Relaxed structures: BiSe

One point defect at a time was put into BiSe: Se vacancy (site 3 of 3); Bi vacancy (site 3 of 3). The perfect cell has 36 atoms. Its lattice was held, and the atoms relaxed.

A neutral Se vacancy (site 3 of 3) in BiSe (P-3m1), 36-atom cell, relaxed in PBE+D3(BJ) (Quantum ESPRESSO):
{"group": "P31m", "cell": {"a": 7.299, "c": 22.639}, "sites": [["Bi", "1a", 0, 0, 0.2805], ["Bi", "1a", 0, 0, 0.5386], ["Bi", "2b", "1/3", "2/3", 0.2844], ["Bi", "2b", "1/3", "2/3", 0.5387], ["Bi", "3c", 0, 0.3328, 0.459], ["Bi", "3c", 0, 0.3337, 0.7158], ["Bi", "3c", 0, 0.6665, 0.8821], ["Bi", "3c", 0, 0.6874, 0.1178], ["Se", "1a", 0, 0, 0.7984], ["Se", "2b", "1/3", "2/3", 0.0565], ["Se", "2b", "1/3", "2/3", 0.7975], ["Se", "3c", 0, 0.3282, 0.9497], ["Se", "3c", 0, 0.3379, 0.2015], ["Se", "3c", 0, 0.6667, 0.6465], ["Se", "3c", 0, 0.6678, 0.3525]]}

A neutral Bi vacancy (site 3 of 3) in BiSe (P-3m1), 36-atom cell, relaxed in PBE+D3(BJ) (Quantum ESPRESSO):
{"group": "P31m", "cell": {"a": 7.299, "c": 22.639}, "sites": [["Bi", "1a", 0, 0, 0.8846], ["Bi", "2b", "1/3", "2/3", 0.1116], ["Bi", "2b", "1/3", "2/3", 0.8845], ["Bi", "3c", 0, 0.3345, 0.5376], ["Bi", "3c", 0, 0.3381, 0.2805], ["Bi", "3c", 0, 0.6667, 0.7169], ["Bi", "3c", 0, 0.6717, 0.454], ["Se", "1a", 0, 0, 0.3572], ["Se", "1a", 0, 0, 0.6454], ["Se", "2b", "1/3", "2/3", 0.3569], ["Se", "2b", "1/3", "2/3", 0.6461], ["Se", "3c", 0, 0.335, 0.7965], ["Se", "3c", 0, 0.3354, 0.0532], ["Se", "3c", 0, 0.6658, 0.2077], ["Se", "3c", 0, 0.6671, 0.9515]]}
